Computed properties of Hg7Se5Te2 (R3m)

This crystal was derived from Zn7Se5Te2 (R3m; itself made from ZnSe by substitution) by replacing Zn by Hg.

Method
r2SCAN: meta-GGA DFT, gave the structure
PBEsol: plane-wave DFT, relaxed for itself

Computing times, on virtual CPUs of a shared AMD EPYC server
Method | k-points | One run
r2SCAN | 7×7×7 | 2.3 min on 4 CPUs
PBEsol | 7×7×7 | 4 min on 2 CPUs
r2SCAN+D4 | 7×7×7 | 3 min on 2 CPUs
HSE06 | 4×4×4 | 89 s on 8 CPUs
HSEsol | 4×4×4 | 3.4 min on 8 CPUs
One run is the wall time to compute the 14-atom cell from scratch, at fixed geometry with those k-points, plus any analysis of its bands, orbitals and charges, which differs between methods.

For the thermal conductivity, force constants were fitted to randomly displaced supercells, with k-meshes of their own, for the phonons' Boltzmann equation with three-phonon, four-phonon and isotope scattering. The crystal is perfect, ordered and at its 0 K volume, and conduction and scattering by electrons are left out. With PBEsol, half of about 90 measured crystals came within a fifth and nine in ten within a factor of 1.7, not counting the softest and most anharmonic, for which no value is given. Heat that tunnels between modes is added, by Wigner's formula. Where a gap was too narrow for Born charges, long-range dipole forces are left out, which in tests changed a value by up to about 10%. Where vibrations are sensitive to thermal motion, as here, PBEsol has typically come out a sixth too low. A random alloy can conduct several times less than an ordered one, and tens of times less if its masses differ widely.

Properties
Formation energy (eV/atom): r2SCAN gives −0.226, PBEsol gives −0.179
Volume per atom (Å³): r2SCAN gives 31.21, PBEsol gives 30.41
Mean lattice thermal conductivity at 300 K (W/(m K)): PBEsol gives 0.77
Bulk modulus (GPa): PBEsol gives 48

It has no band gap in r2SCAN.

Stability
At 0 K, r2SCAN finds no imaginary vibration at the zone centre.

Structure
The crystal is trigonal, R3m (No. 160, hexagonal axes), with a = 4.453 Å, c = 76.328 Å. Its sites are Hg 3a (0, 0, 0.9993), 3a (0, 0, 0.7118), 3a (0, 0, 0.4300), 3a (0, 0, 0.1430), 3a (0, 0, 0.8554), 3a (0, 0, 0.5737), 3a (0, 0, 0.2866); Se 3a (0, 0, 0.6769), 3a (0, 0, 0.1078), 3a (0, 0, 0.8206), 3a (0, 0, 0.2515), 3a (0, 0, 0.9642); Te 3a (0, 0, 0.3928), 3a (0, 0, 0.5365).